Relaxed structures: SiO2

The outermost plane of O on both faces of a (10-10) film of SiO2 was replaced by S or Se. The film has 15 atoms in its cell. They relaxed, at the in-plane lattice that an earlier step gave it.

A (10-10) film of SiO2, about 7 Å thick, relaxed in PBEsol:
15
Lattice="4.9498 0 0 0 5.4419 0 0 0 19.2869" pbc="T T F"
O 1.749 4.997 6.549
O 4.921 2.83 6.943
Si 1.291 3.813 7.415
Si 3.797 1.967 7.614
O 2.358 2.546 7.732
O 4.057 0.685 8.501
O 0.86 4.2 8.989
Si 0.088 0 9.643
O 0.86 1.242 10.298
O 4.057 4.757 10.786
O 2.358 2.896 11.555
Si 3.797 3.475 11.673
Si 1.291 1.629 11.871
O 4.921 2.612 12.344
O 1.749 0.445 12.738

A (10-10) film of SiO2, about 7 Å thick, with S for the outermost O, relaxed in PBEsol:
15
Lattice="4.9498 0 0 0 5.4419 0 0 0 19.1884" pbc="T T F"
S 2.159 5.392 6.078
O 4.862 2.757 6.813
Si 3.622 1.734 7.289
Si 1.219 3.758 7.289
O 2.382 2.68 7.63
O 4.005 0.876 8.589
O 0.842 4.391 8.739
Si 4.923 0 9.594
O 0.842 1.051 10.449
O 4.005 4.566 10.599
O 2.382 2.762 11.559
Si 1.219 1.684 11.899
Si 3.622 3.708 11.899
O 4.862 2.685 12.376
S 2.159 0.05 13.11

A (10-10) film of SiO2, about 7 Å thick, with Se for the outermost O, relaxed in PBEsol:
15
Lattice="4.9498 0 0 0 5.4419 0 0 0 19.1884" pbc="T T F"
Se 2.379 0 5.917
O 4.854 2.721 6.802
Si 3.582 1.719 7.284
Si 1.175 3.723 7.283
O 2.379 2.721 7.667
O 3.956 0.959 8.66
O 0.802 4.483 8.659
Si 4.854 0 9.594
O 0.802 0.958 10.529
O 3.956 4.483 10.529
O 2.379 2.721 11.522
Si 1.175 1.719 11.905
Si 3.582 3.723 11.905
O 4.854 2.721 12.386
Se 2.379 0 13.271
